Relaxed structures from a DFT study of Mg on Be's site in BeO (P63mc); neutral

They can include metastable forms, forms that only their symmetry keeps from distorting, and reference structures, such as a clean host or a free molecule. Many lattices were held, and may come from another functional.

A supercell with the defect (35 Be, 1 Mg and 36 O atoms), relaxed in r2SCAN:
72
Lattice="8.0785 0 0 4.0393 6.9962 0 0 0 8.7474" pbc="T T T"
O 4.041 3.885 1.645
O 8.08 6.217 1.646
O 2.69 1.55 1.655
O 5.392 1.55 1.655
O 6.739 3.883 1.655
O 9.422 3.883 1.655
O 5.388 6.223 1.655
O 10.773 6.223 1.655
O 8.08 1.553 1.847
Be 1.355 0.773 2.248
Be 4.038 0.776 2.185
Be 6.721 0.773 2.248
Be 2.691 3.11 2.182
Be 5.385 3.11 2.182
Be 8.077 3.122 2.248
Be 4.038 5.444 2.182
Be 6.733 5.444 2.185
Be 9.422 5.444 2.185
O 4.038 0.777 3.832
O 2.693 3.112 3.832
O 5.382 3.112 3.832
O 4.038 5.441 3.832
O 6.732 5.444 3.832
O 9.421 5.444 3.832
O 1.356 0.772 3.884
O 6.719 0.772 3.884
O 8.077 3.125 3.884
Be 2.705 1.558 4.376
Be 5.376 1.558 4.376
Be 8.08 1.553 4.401
Be 4.041 3.885 4.368
Be 6.724 3.893 4.376
Be 9.436 3.893 4.376
Be 5.389 6.206 4.376
Be 8.08 6.217 4.37
Be 10.771 6.206 4.376
O 2.71 1.562 6.01
O 5.372 1.562 6.01
O 4.041 3.885 6.024
O 6.719 3.894 6.01
O 9.442 3.894 6.01
O 5.387 6.2 6.01
O 8.08 6.217 6.024
O 10.773 6.2 6.01
O 8.08 1.553 6.083
Be 1.39 0.753 6.535
Be 6.686 0.753 6.535
Be 8.077 3.162 6.535
Be 4.038 0.781 6.557
Be 2.694 3.112 6.556
Be 5.382 3.112 6.556
Be 4.038 5.44 6.556
Be 6.728 5.442 6.557
Be 9.426 5.442 6.557
O 1.513 0.682 8.145
O 6.562 0.682 8.145
O 8.077 3.306 8.145
O 4.038 0.779 8.209
O 2.686 3.108 8.212
O 5.389 3.108 8.212
O 4.038 5.449 8.212
O 6.73 5.443 8.209
O 9.423 5.443 8.209
Be 2.732 1.536 8.74
Be 5.35 1.536 8.74
Mg 8.08 1.553 8.724
Be 4.041 3.885 8.743
Be 6.73 3.927 8.74
Be 9.43 3.927 8.74
Be 5.421 6.194 8.74
Be 8.08 6.217 8.738
Be 10.739 6.194 8.74

A supercell with the defect (95 Be, 1 Mg and 96 O atoms), relaxed in r2SCAN:
192
Lattice="10.7714 0 0 5.3857 9.3283 0 0 0 13.1211" pbc="T T T"
Be 5.386 1.556 0.003
Be 4.04 3.887 -0.001
Be 6.731 3.887 -0.001
Be 5.385 6.218 -0.001
Be 8.077 6.218 0.003
Be 13.465 6.218 0.003
O 2.692 1.552 1.655
O 5.385 1.556 1.658
O 8.079 1.552 1.655
O 4.038 3.886 1.652
O 6.733 3.886 1.652
O 9.427 3.887 1.655
O 12.115 3.887 1.655
O 5.385 6.22 1.652
O 8.077 6.218 1.658
O 10.771 6.219 1.653
O 13.465 6.218 1.658
O 6.734 8.553 1.655
O 9.425 8.551 1.653
O 12.117 8.551 1.653
O 14.808 8.553 1.655
O 10.771 1.554 1.835
Be 1.358 0.771 2.242
Be 4.041 0.777 2.191
Be 6.731 0.777 2.191
Be 9.414 0.771 2.242
Be 2.691 3.109 2.187
Be 5.386 3.11 2.188
Be 8.081 3.108 2.188
Be 10.772 3.123 2.242
Be 4.04 5.442 2.188
Be 6.732 5.442 2.188
Be 9.425 5.444 2.191
Be 12.118 5.444 2.191
Be 5.386 7.776 2.188
Be 8.08 7.773 2.191
Be 10.772 7.774 2.187
Be 13.463 7.773 2.191
O 4.041 0.777 3.843
O 6.731 0.777 3.843
O 2.692 3.109 3.844
O 5.386 3.11 3.839
O 8.08 3.109 3.844
O 4.04 5.441 3.839
O 6.732 5.441 3.839
O 9.424 5.443 3.843
O 12.119 5.443 3.843
O 5.386 7.776 3.844
O 8.08 7.772 3.843
O 10.772 7.774 3.839
O 13.464 7.772 3.843
O 1.362 0.769 3.879
O 9.41 0.769 3.879
O 10.772 3.127 3.879
Be 2.699 1.555 4.389
Be 5.385 1.555 4.374
Be 8.072 1.555 4.389
Be 10.771 1.554 4.385
Be 4.039 3.887 4.373
Be 6.732 3.887 4.373
Be 9.421 3.892 4.389
Be 12.121 3.892 4.389
Be 5.385 6.218 4.373
Be 8.078 6.218 4.374
Be 10.771 6.22 4.375
Be 13.464 6.218 4.374
Be 6.735 8.545 4.389
Be 14.807 8.545 4.389
Be 9.426 8.55 4.375
Be 12.117 8.55 4.375
O 2.695 1.556 6.037
O 5.385 1.555 6.025
O 8.075 1.556 6.037
O 10.771 1.554 6.038
O 4.04 3.887 6.024
O 6.731 3.887 6.024
O 9.422 3.888 6.037
O 12.12 3.888 6.037
O 5.385 6.217 6.024
O 8.078 6.218 6.025
O 10.771 6.22 6.025
O 13.465 6.218 6.025
O 6.732 8.548 6.037
O 14.81 8.548 6.037
O 9.425 8.55 6.025
O 12.117 8.55 6.025
Be 1.346 0.778 6.568
Be 4.042 0.776 6.561
Be 6.73 0.776 6.561
Be 9.426 0.778 6.568
Be 2.697 3.112 6.563
Be 5.386 3.11 6.558
Be 8.075 3.112 6.563
Be 10.772 3.108 6.568
Be 4.04 5.441 6.558
Be 6.732 5.441 6.558
Be 9.425 5.444 6.561
Be 12.118 5.444 6.561
Be 5.386 7.769 6.563
Be 8.081 7.772 6.561
Be 10.772 7.774 6.56
Be 13.462 7.772 6.561
O 1.344 0.779 8.224
O 4.042 0.775 8.208
O 6.729 0.775 8.208
O 9.428 0.779 8.224
O 2.698 3.112 8.208
O 5.386 3.11 8.21
O 8.074 3.112 8.208
O 10.772 3.107 8.224
O 4.04 5.441 8.21
O 6.732 5.441 8.21
O 9.426 5.445 8.208
O 12.118 5.445 8.208
O 5.386 7.769 8.208
O 8.082 7.772 8.208
O 10.772 7.774 8.211
O 13.461 7.772 8.208
Be 2.7 1.558 8.738
Be 5.385 1.555 8.742
Be 8.071 1.558 8.738
Be 4.041 3.888 8.745
Be 6.73 3.888 8.745
Be 9.418 3.891 8.738
Be 12.124 3.891 8.738
Be 5.385 6.216 8.745
Be 8.078 6.218 8.742
Be 10.771 6.22 8.744
Be 13.465 6.218 8.742
Be 6.733 8.542 8.738
Be 14.809 8.542 8.738
Be 9.426 8.55 8.744
Be 12.117 8.55 8.744
Be 10.771 1.555 8.768
O 2.711 1.561 10.379
O 5.385 1.557 10.391
O 8.06 1.561 10.379
O 4.042 3.888 10.398
O 6.729 3.888 10.398
O 9.41 3.899 10.379
O 12.132 3.899 10.379
O 5.385 6.215 10.398
O 8.076 6.217 10.391
O 10.771 6.219 10.397
O 13.467 6.217 10.391
O 6.736 8.532 10.379
O 14.807 8.532 10.379
O 9.425 8.55 10.397
O 12.117 8.55 10.397
O 10.771 1.554 10.459
Be 1.399 0.747 10.908
Be 9.373 0.748 10.907
Be 4.05 0.778 10.929
Be 6.722 0.778 10.929
Be 2.696 3.111 10.926
Be 5.386 3.111 10.932
Be 8.076 3.111 10.926
Be 10.772 3.17 10.908
Be 4.041 5.441 10.932
Be 6.731 5.441 10.932
Be 9.419 5.451 10.929
Be 12.124 5.451 10.929
Be 5.386 7.771 10.926
Be 8.083 7.764 10.929
Be 10.772 7.774 10.932
Be 13.46 7.764 10.929
O 1.531 0.671 12.52
O 9.242 0.671 12.519
O 10.771 3.322 12.52
O 4.076 0.775 12.583
O 6.695 0.775 12.583
O 2.688 3.107 12.584
O 5.386 3.112 12.587
O 8.084 3.107 12.584
O 4.041 5.441 12.587
O 6.731 5.441 12.587
O 9.409 5.475 12.583
O 12.134 5.475 12.583
O 8.099 7.743 12.583
O 13.444 7.743 12.583
O 5.386 7.78 12.584
O 10.772 7.774 12.584
Be 2.748 1.534 13.113
Be 8.023 1.534 13.113
Mg 10.771 1.555 13.079
Be 9.415 3.944 13.113
Be 12.128 3.944 13.113
Be 10.771 6.228 13.117
Be 6.777 8.513 13.113
Be 9.433 8.546 13.117
Be 12.109 8.546 13.118
Be 14.766 8.513 13.113

A supercell with the defect (35 Be, 1 Mg and 36 O atoms), relaxed in HSE06 with r2SCAN's correction to the forces for the k-mesh:
72
Lattice="8.0527 0 0 4.0263 6.9738 0 0 0 8.7199" pbc="T T T"
O 2.681 1.545 1.65
O 5.375 1.545 1.65
O 4.028 3.873 1.64
O 6.717 3.87 1.65
O 9.391 3.87 1.65
O 5.37 6.203 1.65
O 8.054 6.197 1.64
O 10.739 6.204 1.65
O 8.055 1.548 1.846
Be 1.351 0.77 2.243
Be 4.025 0.774 2.178
Be 6.699 0.77 2.243
Be 2.682 3.1 2.175
Be 5.368 3.1 2.175
Be 8.051 3.113 2.243
Be 4.025 5.426 2.175
Be 6.711 5.426 2.178
Be 9.392 5.426 2.178
O 4.025 0.774 3.819
O 2.685 3.102 3.819
O 5.365 3.102 3.819
O 4.025 5.423 3.819
O 6.711 5.427 3.819
O 9.391 5.427 3.819
O 1.353 0.769 3.873
O 6.697 0.769 3.873
O 8.051 3.115 3.873
Be 8.054 1.548 4.388
Be 2.697 1.553 4.362
Be 5.358 1.553 4.362
Be 4.028 3.873 4.355
Be 6.702 3.881 4.362
Be 9.406 3.881 4.362
Be 5.372 6.186 4.362
Be 8.054 6.198 4.356
Be 10.736 6.186 4.362
O 2.701 1.557 5.991
O 5.355 1.557 5.991
O 4.028 3.873 6.005
O 6.697 3.882 5.991
O 9.412 3.882 5.991
O 5.37 6.18 5.991
O 8.054 6.197 6.004
O 10.739 6.18 5.991
O 8.054 1.548 6.063
Be 1.385 0.75 6.513
Be 4.025 0.778 6.537
Be 6.665 0.75 6.513
Be 2.685 3.102 6.536
Be 5.365 3.102 6.536
Be 8.051 3.152 6.513
Be 4.025 5.422 6.536
Be 6.707 5.424 6.537
Be 9.395 5.424 6.537
O 1.51 0.678 8.118
O 6.539 0.678 8.118
O 8.051 3.297 8.118
O 4.025 0.776 8.183
O 2.677 3.098 8.187
O 5.372 3.098 8.187
O 4.025 5.432 8.187
O 6.709 5.426 8.183
O 9.393 5.426 8.183
Be 2.723 1.531 8.713
Be 5.332 1.531 8.713
Mg 8.054 1.549 8.699
Be 4.028 3.873 8.716
Be 6.708 3.914 8.713
Be 9.4 3.914 8.713
Be 5.404 6.174 8.713
Be 8.054 6.198 8.71
Be 10.704 6.174 8.713

A supercell with the defect (35 Be, 1 Mg and 36 O atoms), relaxed in PBEsol with r2SCAN's correction to the forces for the k-mesh:
72
Lattice="8.0834 0 0 4.0417 7.0004 0 0 0 8.7516" pbc="T T T"
O 4.044 3.888 1.646
O 8.085 6.221 1.646
O 2.691 1.551 1.656
O 5.396 1.551 1.656
O 6.743 3.884 1.656
O 9.427 3.884 1.656
O 5.391 6.227 1.656
O 10.78 6.227 1.656
O 8.085 1.554 1.854
Be 4.04 0.776 2.186
Be 2.692 3.112 2.183
Be 5.388 3.112 2.183
Be 4.04 5.447 2.183
Be 6.737 5.447 2.186
Be 9.427 5.447 2.186
Be 1.357 0.773 2.25
Be 6.723 0.772 2.25
Be 8.082 3.126 2.25
O 4.04 0.777 3.833
O 2.695 3.114 3.833
O 5.385 3.114 3.833
O 4.04 5.444 3.833
O 6.736 5.448 3.833
O 9.427 5.447 3.833
O 1.358 0.772 3.888
O 6.722 0.772 3.888
O 8.082 3.127 3.888
Be 2.708 1.559 4.377
Be 5.379 1.559 4.377
Be 8.085 1.554 4.403
Be 4.043 3.888 4.371
Be 6.728 3.896 4.377
Be 9.442 3.896 4.377
Be 5.392 6.209 4.377
Be 8.085 6.221 4.373
Be 10.778 6.209 4.377
O 2.712 1.564 6.013
O 5.375 1.564 6.013
O 4.044 3.888 6.027
O 6.722 3.897 6.013
O 9.449 3.897 6.013
O 5.39 6.203 6.013
O 8.085 6.221 6.027
O 10.78 6.203 6.013
O 8.085 1.554 6.084
Be 1.39 0.754 6.535
Be 6.69 0.754 6.535
Be 8.082 3.164 6.535
Be 4.04 0.781 6.562
Be 2.695 3.114 6.56
Be 5.385 3.114 6.56
Be 4.04 5.443 6.56
Be 6.733 5.445 6.562
Be 9.431 5.445 6.562
O 1.517 0.681 8.146
O 6.563 0.68 8.146
O 8.082 3.312 8.146
O 4.04 0.779 8.213
O 2.688 3.11 8.217
O 5.392 3.11 8.217
O 6.734 5.447 8.213
O 9.429 5.447 8.213
O 4.04 5.452 8.217
Be 2.733 1.538 8.745
Be 5.353 1.538 8.745
Mg 8.085 1.555 8.73
Be 4.043 3.888 8.748
Be 6.733 3.928 8.745
Be 9.437 3.928 8.745
Be 5.423 6.197 8.745
Be 8.085 6.221 8.742
Be 10.747 6.197 8.745
